GdAg2In (P4/mmm)

This crystal was modelled from GdAg2In (Fm-3m) by rearranging the In and Gd atoms into a pattern of space group P4/mmm.

Method
Structure relaxed by PBEsol in our DFT code. Also run on that structure: the hybrid HSE06 (our DFT code).

Computing times, on virtual CPUs of a shared AMD EPYC server
Method | k-points | One run
PBEsol (our DFT code) | 5×5×5 | 64 s on 2 CPUs
r2SCAN (VASP) | 5×5×5 | not given
HSE06 (our DFT code) | 5×5×5 | 2.2 min on 16 CPUs
HISS (our DFT code) | 5×5×5 | 2.7 min on 16 CPUs
One run is the wall time to compute the 16-atom cell from scratch, at fixed geometry with those k-points, plus any analysis of its bands, orbitals and charges, which differs between methods.

PBEsol: This metal's shear constants change too much with the k-mesh or smearing to give. PBEsol: Without U the 4f levels lie too near the Fermi level. HSE06: An open 4f shell can settle in one of several states, which need not be the lowest. HSE06 tends to make a metal's bands too wide and its moments too large, so a GGA is often nearer to measurement. Bulk GdAg2In (P4/mmm order with 67% unlike pairs) was computed with parallel spins. At its relaxed geometry under PBEsol, the lower of two antiparallel starts ends within 15 meV per magnetic atom, so the true order is left open.

Structure
The crystal is tetragonal (P4/mmm). Its primitive cell in POSCAR format:
GdAg2In
1.0
-5.0013 0 5.0013
-5.0013 0 -5.0013
0 -6.8336 0
Ag In Gd
8 4 4
Direct
0.7544 0.7544 0.7636
0.7544 0.2456 0.2364
0.2456 0.7544 0.2364
0.2456 0.2456 0.7636
0.2456 0.2456 0.2364
0.2456 0.7544 0.7636
0.7544 0.2456 0.7636
0.7544 0.7544 0.2364
0.5 0.5 0.5
0.5 0 0
0 0.5 0
0 0 0
0 0 0.5
0 0.5 0.5
0.5 0 0.5
0.5 0.5 0

Stability
At 0 K, PBEsol finds it unstable, with imaginary vibration at the zone centre (down to 32i cm⁻¹). In PBEsol another ordering, of space group Fm-3m, lies 156 meV/atom lower.

Properties
Property | PBEsol | HSE06
Formation energy (eV/atom) | −0.236 | n/a
Spin moment per atom (μB) | 1.81 | 1.87
Volume per atom (Å³) | 21.37 | n/a
Bulk modulus (GPa) | 75 | n/a

It has no band gap in PBEsol. It has none in HSE06 or HISS either. The machine-learned potential PET-OMat-S disagrees on the volume per atom, giving 22.89 Å³.

Experiment
A sample of this composition has been made, with a cell that fits Fm-3m (Pierre et al., 1984).